Relaxed structures: TaNiGa

Biaxial strain was applied to TaNiGa in the (0001) plane. Positive strain is tensile. The atoms and the rest of the lattice relaxed, so that the only stress is the imposed one.

TaNiGa (P-62m), -2% biaxial strain in the (0001) plane, relaxed in r2SCAN (VASP):
{"group": "P-62m", "cell": {"a": 6.168, "c": 3.783}, "sites": [["Ga", "3g", 0, 0.2515, 0.5], ["Ni", "1a", 0, 0, 0], ["Ni", "2d", "1/3", "2/3", 0.5], ["Ta", "3f", 0, 0.5808, 0]]}

TaNiGa (P-62m), -2% biaxial strain in the (0001) plane, relaxed in PBEsol (Quantum ESPRESSO):
{"group": "P-62m", "cell": {"a": 6.152, "c": 3.758}, "sites": [["Ga", "3g", 0, 0.252, 0.5], ["Ni", "1a", 0, 0, 0], ["Ni", "2d", "1/3", "2/3", 0.5], ["Ta", "3f", 0, 0.5817, 0]]}

TaNiGa (P-62m), -1% biaxial strain in the (0001) plane, relaxed in r2SCAN (VASP):
{"group": "P-62m", "cell": {"a": 6.231, "c": 3.736}, "sites": [["Ga", "3g", 0, 0.2526, 0.5], ["Ni", "1a", 0, 0, 0], ["Ni", "2d", "1/3", "2/3", 0.5], ["Ta", "3f", 0, 0.5834, 0]]}

TaNiGa (P-62m), -1% biaxial strain in the (0001) plane, relaxed in PBEsol (Quantum ESPRESSO):
{"group": "P-62m", "cell": {"a": 6.215, "c": 3.71}, "sites": [["Ga", "3g", 0, 0.2532, 0.5], ["Ni", "1a", 0, 0, 0], ["Ni", "2d", "1/3", "2/3", 0.5], ["Ta", "3f", 0, 0.5844, 0]]}

TaNiGa (P-62m), +1% biaxial strain in the (0001) plane, relaxed in r2SCAN (VASP):
{"group": "P-62m", "cell": {"a": 6.356, "c": 3.644}, "sites": [["Ga", "3g", 0, 0.2552, 0.5], ["Ni", "1a", 0, 0, 0], ["Ni", "2d", "1/3", "2/3", 0.5], ["Ta", "3f", 0, 0.5887, 0]]}

TaNiGa (P-62m), +1% biaxial strain in the (0001) plane, relaxed in PBEsol (Quantum ESPRESSO):
{"group": "P-62m", "cell": {"a": 6.341, "c": 3.615}, "sites": [["Ga", "3g", 0, 0.256, 0.5], ["Ni", "1a", 0, 0, 0], ["Ni", "2d", "1/3", "2/3", 0.5], ["Ta", "3f", 0, 0.5896, 0]]}

TaNiGa (P-62m), +2% biaxial strain in the (0001) plane, relaxed in r2SCAN (VASP):
{"group": "P-62m", "cell": {"a": 6.419, "c": 3.599}, "sites": [["Ga", "3g", 0, 0.2564, 0.5], ["Ni", "1a", 0, 0, 0], ["Ni", "2d", "1/3", "2/3", 0.5], ["Ta", "3f", 0, 0.5911, 0]]}

TaNiGa (P-62m), +2% biaxial strain in the (0001) plane, relaxed in PBEsol (Quantum ESPRESSO):
{"group": "P-62m", "cell": {"a": 6.404, "c": 3.564}, "sites": [["Ga", "3g", 0, 0.2573, 0.5], ["Ni", "1a", 0, 0, 0], ["Ni", "2d", "1/3", "2/3", 0.5], ["Ta", "3f", 0, 0.5921, 0]]}

TaNiGa (P-62m), +2% biaxial strain in the (0001) plane, other dimensions held, relaxed in r2SCAN (VASP):
{"group": "P-62m", "cell": {"a": 6.419, "c": 3.69}, "sites": [["Ga", "3g", 0, 0.2559, 0.5], ["Ni", "1a", 0, 0, 0], ["Ni", "2d", "1/3", "2/3", 0.5], ["Ta", "3f", 0, 0.5888, 0]]}

TaNiGa (P-62m), +2% biaxial strain in the (0001) plane, other dimensions held, relaxed in PBEsol (Quantum ESPRESSO):
{"group": "P-62m", "cell": {"a": 6.404, "c": 3.662}, "sites": [["Ga", "3g", 0, 0.2567, 0.5], ["Ni", "1a", 0, 0, 0], ["Ni", "2d", "1/3", "2/3", 0.5], ["Ta", "3f", 0, 0.5896, 0]]}
